Relaxed structures: In2BSbAs2

One point defect at a time was put into In2BSbAs2: B-on-Sb antisite; Sb-on-B antisite. The perfect cell has 30 atoms. Its lattice was held, and the atoms relaxed.

In2BSbAs2 (Cm), relaxed in PBEsol (VASP):
{"group": "Cm", "cell": {"a": 7.19, "b": 12.101, "c": 4.051, "beta": 124.29}, "sites": [["As", "4b", 0.4638, 0.1448, 0.9639], ["B", "2a", 0.2769, 0, 0.7766], ["In", "4b", 0.2391, 0.3324, 0.7391], ["Sb", "2a", 0.0671, 0, 0.0675]]}

A neutral B-on-Sb antisite in In2BSbAs2 (Cm), 30-atom cell, relaxed in PBEsol (VASP):
30
Lattice="6.0758 -6.0503 2.9705 -6.0758 -6.0503 -2.9705 8.1011 0 -5.941" pbc="T T T"
B 1.86 -6.05 -8.309
B 0.307 -6.05 -7.445
B 3.252 -6.05 -7.298
As 3.948 -7.757 -6.299
As 3.948 -4.344 -6.299
In 6.052 -7.995 -4.62
In 10.126 -8.042 -4.564
In 6.052 -4.105 -4.62
In 10.126 -4.058 -4.564
In 1.993 -8.182 -4.507
In 1.993 -3.919 -4.507
As 6.15 -10.334 -3.323
As 6.15 -1.767 -3.323
As 1.967 -10.39 -3.046
As 1.967 -1.71 -3.046
Sb -1.909 -6.05 -2.635
Sb 2.108 -6.05 -2.644
Sb 6.12 -6.05 -2.559
Sb 10.216 -6.05 -2.556
In 4.149 -10.051 -1.575
In 4.149 -2.05 -1.575
B 0.06 -6.05 -1.424
B 4.088 -6.05 -1.297
B 8.186 -6.05 -1.252
In -0.026 -10.441 -1.174
In -0.026 -1.659 -1.174
As 0.024 -7.822 -0.292
As 0.024 -4.279 -0.292
As 4.168 -7.788 -0.161
As 4.168 -4.312 -0.161

A neutral Sb-on-B antisite in In2BSbAs2 (Cm), 30-atom cell, relaxed in PBEsol (VASP) (doubtful: the result may have an error that comes from the set-up or the analysis):
30
Lattice="6.0758 -6.0503 2.9705 -6.0758 -6.0503 -2.9705 8.1011 0 -5.941" pbc="T T T"
Sb 2.03 -6.05 -8.497
B 0.105 -6.05 -7.262
B 3.903 -6.05 -7.193
As 3.984 -7.771 -6.063
As 3.984 -4.329 -6.063
In 6.099 -8.109 -4.564
In 6.099 -3.992 -4.564
In 1.947 -8.147 -4.503
In 10.047 -8.11 -4.454
In 1.947 -3.954 -4.503
In 10.047 -3.99 -4.454
As 2.134 -10.385 -3.175
As 6.071 -10.336 -3.212
As 6.071 -1.765 -3.212
As 2.134 -1.716 -3.175
Sb 1.31 -6.05 -2.779
Sb 6.716 -6.05 -2.75
Sb 10.347 -6.05 -2.578
Sb -2.248 -6.05 -2.451
Sb 4.005 -6.05 -1.759
In 0.102 -10.11 -1.563
In 0.102 -1.991 -1.563
In 4.112 -10.198 -1.505
In 4.112 -1.902 -1.505
B 8.467 -6.05 -1.319
B -0.313 -6.05 -1.247
As -0.006 -7.838 -0.242
As -0.006 -4.263 -0.242
As 4.044 -8.039 -0.073
As 4.044 -4.061 -0.073
